Relaxed structures: WMoO6

Hydrostatic pressure was applied to WMoO6. The atoms and the lattice relaxed at each pressure.

WMoO6 (P4/mmm), unstable to distortion according to a learned potential, relaxed in LDA (our DFT code):
{"group": "P4/mmm", "cell": {"a": 3.77, "c": 7.541}, "sites": [["Mo", "1b", 0, 0, 0.5], ["O", "2e", 0, 0.5, 0.5], ["O", "2f", 0, 0.5, 0], ["O", "2g", 0, 0, 0.2503], ["W", "1a", 0, 0, 0]]}

WMoO6 (P4/mmm), at 3 GPa, relaxed in r2SCAN (our DFT code):
{"group": "P4/mmm", "cell": {"a": 3.778, "c": 7.556}, "sites": [["Mo", "1b", 0, 0, 0.5], ["O", "2e", 0, 0.5, 0.5], ["O", "2f", 0, 0.5, 0], ["O", "2g", 0, 0, 0.2503], ["W", "1a", 0, 0, 0]]}

WMoO6 (P4/mmm), at 3 GPa, relaxed in PBEsol (VASP):
{"group": "P4/mmm", "cell": {"a": 3.784, "c": 7.567}, "sites": [["Mo", "1b", 0, 0, 0.5], ["O", "2e", 0, 0.5, 0.5], ["O", "2f", 0, 0.5, 0], ["O", "2g", 0, 0, 0.2507], ["W", "1a", 0, 0, 0]]}

WMoO6 (P4/mmm), at 3 GPa, relaxed in LDA (our DFT code):
{"group": "P4/mmm", "cell": {"a": 3.756, "c": 7.511}, "sites": [["Mo", "1b", 0, 0, 0.5], ["O", "2e", 0, 0.5, 0.5], ["O", "2f", 0, 0.5, 0], ["O", "2g", 0, 0, 0.2504], ["W", "1a", 0, 0, 0]]}

WMoO6 (P4/mmm), at 6 GPa, relaxed in r2SCAN (our DFT code):
{"group": "P4/mmm", "cell": {"a": 3.764, "c": 7.527}, "sites": [["Mo", "1b", 0, 0, 0.5], ["O", "2e", 0, 0.5, 0.5], ["O", "2f", 0, 0.5, 0], ["O", "2g", 0, 0, 0.2503], ["W", "1a", 0, 0, 0]]}

WMoO6 (P4/mmm), at 6 GPa, relaxed in PBEsol (VASP):
{"group": "P4/mmm", "cell": {"a": 3.769, "c": 7.537}, "sites": [["Mo", "1b", 0, 0, 0.5], ["O", "2e", 0, 0.5, 0.5], ["O", "2f", 0, 0.5, 0], ["O", "2g", 0, 0, 0.2508], ["W", "1a", 0, 0, 0]]}

WMoO6 (P4/mmm), at 6 GPa, relaxed in LDA (our DFT code):
{"group": "P4/mmm", "cell": {"a": 3.742, "c": 7.483}, "sites": [["Mo", "1b", 0, 0, 0.5], ["O", "2e", 0, 0.5, 0.5], ["O", "2f", 0, 0.5, 0], ["O", "2g", 0, 0, 0.2505], ["W", "1a", 0, 0, 0]]}

WMoO6 (P4/mmm), at 12 GPa, relaxed in r2SCAN (our DFT code):
{"group": "P4/mmm", "cell": {"a": 3.737, "c": 7.474}, "sites": [["Mo", "1b", 0, 0, 0.5], ["O", "2e", 0, 0.5, 0.5], ["O", "2f", 0, 0.5, 0], ["O", "2g", 0, 0, 0.2504], ["W", "1a", 0, 0, 0]]}

WMoO6 (P4/mmm), at 12 GPa, relaxed in LDA (our DFT code):
{"group": "P4/mmm", "cell": {"a": 3.716, "c": 7.432}, "sites": [["Mo", "1b", 0, 0, 0.5], ["O", "2e", 0, 0.5, 0.5], ["O", "2f", 0, 0.5, 0], ["O", "2g", 0, 0, 0.2505], ["W", "1a", 0, 0, 0]]}
